Relaxed structures: V2O5

Sheets with different numbers of (001) layers were taken from layered V2O5, stacked as in the bulk. Each sheet stands free in vacuum, and its atoms and in-plane lattice relaxed.

V2O5 (Pmmn), relaxed in r2SCAN+D3(BJ) (our DFT code):
{"group": "Pmmn", "origin": 2, "cell": {"a": 3.534, "b": 11.539, "c": 4.269}, "sites": [["O", "2a", 0.25, 0.25, 0.9944], ["O", "4e", 0.25, 0.1036, 0.519], ["O", "4e", 0.25, 0.5687, 0.0041], ["V", "4e", 0.25, 0.1018, 0.8877]]}

A sheet of V2O5 (Pmmn), 1 layer, relaxed in r2SCAN+D3(BJ) (our DFT code):
14
Lattice="11.2325 0 0 0 3.5497 0 0 0 17.1598" pbc="T T F"
O 1.721 3.372 6.422
O 9.512 3.372 6.422
V 1.701 3.372 7.982
V 9.532 3.372 7.982
O 2.032 1.597 8.507
O 9.2 1.597 8.507
O 0 3.372 8.497
O 5.616 1.597 8.663
O 3.584 3.372 8.653
O 7.649 3.372 8.653
V 3.916 1.597 9.178
V 7.317 1.597 9.178
O 3.896 1.597 10.738
O 7.337 1.597 10.738

A sheet of V2O5 (Pmmn), 1 layer, relaxed in r2SCAN+rVV10 (our DFT code):
14
Lattice="11.2549 0 0 0 3.5441 0 0 0 17.1598" pbc="T T F"
O 1.681 3.367 6.448
O 9.574 3.367 6.448
V 1.692 3.367 8.008
V 9.563 3.367 8.008
O 2.034 1.595 8.53
O 9.221 1.595 8.53
O 5.627 1.595 8.609
O 0 3.367 8.551
O 3.594 3.367 8.63
O 7.661 3.367 8.63
V 3.935 1.595 9.152
V 7.32 1.595 9.152
O 3.947 1.595 10.712
O 7.308 1.595 10.712

A sheet of V2O5 (Pmmn), 1 layer, relaxed in LDA (CP2K):
14
Lattice="11.1451 0 0 0 3.5178 0 0 0 17.1598" pbc="T T F"
O 1.687 3.342 6.426
O 9.458 3.342 6.426
V 1.685 3.342 7.989
V 9.46 3.342 7.989
O 2.021 1.583 8.501
O 9.124 1.583 8.501
O 0 3.342 8.516
O 5.573 1.583 8.644
O 3.551 3.342 8.659
O 7.594 3.342 8.659
V 3.887 1.583 9.171
V 7.258 1.583 9.171
O 3.886 1.583 10.734
O 7.259 1.583 10.734

A sheet of V2O5 (Pmmn), 2 layers, relaxed in r2SCAN+D3(BJ) (our DFT code):
28
Lattice="11.3532 0 0 0 3.5428 0 0 0 21.5637" pbc="T T F"
O 1.763 3.366 6.494
O 9.59 3.366 6.494
V 1.72 3.366 8.053
V 9.633 3.366 8.053
O 2.1 1.594 8.548
O 9.253 1.594 8.548
O 0 3.366 8.476
O 5.677 1.594 8.574
O 3.667 3.366 8.642
O 7.687 3.366 8.642
V 3.995 1.594 9.147
V 7.359 1.594 9.147
O 4.051 1.594 10.718
O 7.302 1.594 10.718
O 1.625 3.366 10.845
O 9.728 3.366 10.845
V 1.682 3.366 12.417
V 9.671 3.366 12.417
O 2.01 1.594 12.921
O 9.343 1.594 12.921
O 0 3.366 12.989
O 3.577 3.366 13.016
O 7.777 3.366 13.016
O 5.677 1.594 13.087
V 3.957 1.594 13.511
V 7.396 1.594 13.511
O 3.913 1.594 15.07
O 7.44 1.594 15.07

A sheet of V2O5 (Pmmn), 2 layers, relaxed in r2SCAN+rVV10 (our DFT code):
28
Lattice="11.3612 0 0 0 3.5406 0 0 0 21.5637" pbc="T T F"
O 1.759 3.364 6.514
O 9.602 3.364 6.514
V 1.719 3.364 8.074
V 9.642 3.364 8.074
O 0 3.364 8.498
O 2.103 1.593 8.566
O 5.681 1.593 8.592
O 9.258 1.593 8.566
O 3.672 3.364 8.654
O 7.69 3.364 8.654
V 3.997 1.593 9.161
V 7.364 1.593 9.161
O 4.049 1.593 10.734
O 7.312 1.593 10.734
O 1.631 3.364 10.83
O 9.73 3.364 10.83
V 1.683 3.364 12.403
V 9.678 3.364 12.403
O 2.009 1.593 12.91
O 9.352 1.593 12.91
O 0 3.364 12.972
O 3.578 3.364 12.998
O 7.784 3.364 12.998
O 5.681 1.593 13.065
V 3.961 1.593 13.49
V 7.4 1.593 13.49
O 3.922 1.593 15.049
O 7.439 1.593 15.049

A sheet of V2O5 (Pmmn), 2 layers, relaxed in LDA (CP2K):
28
Lattice="11.3363 0 0 0 3.5156 0 0 0 21.5637" pbc="T T F"
O 1.75 3.34 6.63
O 9.586 3.34 6.63
V 1.716 3.34 8.193
V 9.621 3.34 8.193
O 0 3.34 8.588
O 2.118 1.582 8.653
O 5.668 1.582 8.693
O 9.218 1.582 8.653
O 3.672 3.34 8.742
O 7.664 3.34 8.742
V 3.99 1.582 9.243
V 7.346 1.582 9.243
O 1.641 3.34 10.741
O 9.695 3.34 10.741
O 4.027 1.582 10.823
O 7.31 1.582 10.823
V 1.678 3.34 12.32
V 9.658 3.34 12.32
O 1.996 1.582 12.822
O 9.34 1.582 12.822
O 0 3.34 12.871
O 3.55 3.34 12.911
O 7.786 3.34 12.911
O 5.668 1.582 12.975
V 3.952 1.582 13.37
V 7.384 1.582 13.37
O 3.918 1.582 14.934
O 7.418 1.582 14.934
